Trigonal TiTa2WN4 from first principles

The starting structure is that of WN (P-6m2), with 1/2 of the W replaced by Ta and 1/4 of the W replaced by Ti in one ordered arrangement.

Structure relaxed by r2SCAN in our DFT code. Relaxed separately: the hybrid HSE06 (our DFT code), PBEsol (our DFT code) and the machine-learned potential PET-OMAD-S.

Computing times, on virtual CPUs of a shared AMD EPYC server
Method | k-points | One run
r2SCAN (our DFT code) | 15×15×3 | 46 s on 1 CPU
PBEsol (our DFT code) | 15×15×3 | 30 s on 1 CPU
r2SCAN+SOC (our DFT code) | 15×15×3 | 2.2 min on 1 CPU
SCAN+rVV10 (VASP) | 15×15×3 | not given
HSE06 (our DFT code) | 12×12×3 | 54 s on 4 CPUs
PET-OMAD-S | n/a | under 1 s on 1 CPU
PBEsol+DMFT (w2dynamics) | 20×20×4 | not given
One run is the wall time to compute the 8-atom cell from scratch, at fixed geometry with those k-points, plus any analysis of its bands, orbitals and charges, which differs between methods. DMFT's k-points and times are for primitive cells, which can have fewer atoms, and one run covers its bands and all the iterations of its loop.

HSE06 tends to make a metal's bands too wide and its moments too large, so a GGA is often nearer to measurement. The density of states is a broadened average over interpolated bands, and can be 20% or more from the value at the Fermi level itself.

data_TiTa2WN4
_symmetry_space_group_name_H-M 'P3m1'
_symmetry_Int_Tables_number 156
_cell_length_a 2.903
_cell_length_b 2.903
_cell_length_c 11.356
_cell_angle_alpha 90
_cell_angle_beta 90
_cell_angle_gamma 120
loop_
_atom_site_label
_atom_site_fract_x
_atom_site_fract_y
_atom_site_fract_z
N1 0 0 0.9942
N2 0 0 0.2488
N3 0 0 0.5029
N4 0 0 0.7539
Ti1 0.3333 0.6667 0.6252
Ta1 0.3333 0.6667 0.1243
Ta2 0.3333 0.6667 0.3797
W1 0.3333 0.6667 0.8711

Property | r2SCAN | HSE06 | PBEsol | PET-OMAD-S
Formation energy (eV/atom) | −1.191 | −1.117 | −1.215 | −1.243
Volume per atom (Å³) | 10.36 | 10.23 | 10.20 | 10.22
Bulk modulus (GPa) | n/a | n/a | 348 | 308
Density of states at E_F (states/eV per atom) | 0.24 | 0.16 | 0.26 | n/a
Shear modulus (GPa) | n/a | n/a | 240 | 194
Debye temperature from elasticity (K) | n/a | n/a | 647 | 583
Highest phonon at Γ (cm⁻¹) | n/a | 666 | 638 | 615

It has no band gap in r2SCAN. It has none in HSE06 either. Dynamical mean-field theory (PBEsol+DMFT in w2dynamics; U = 4.6 eV and J = 0.57 eV on Ti d; a static U of 6 eV on N p) describes the paramagnet at 600 K. Such results depend on U and J, and some true Mott insulators stay metals. The paramagnet is a Fermi liquid. It has a mass enhancement of 1.1 and no large unscreened d moment.

At 0 K, r2SCAN finds no imaginary vibration in a supercell of 400 atoms.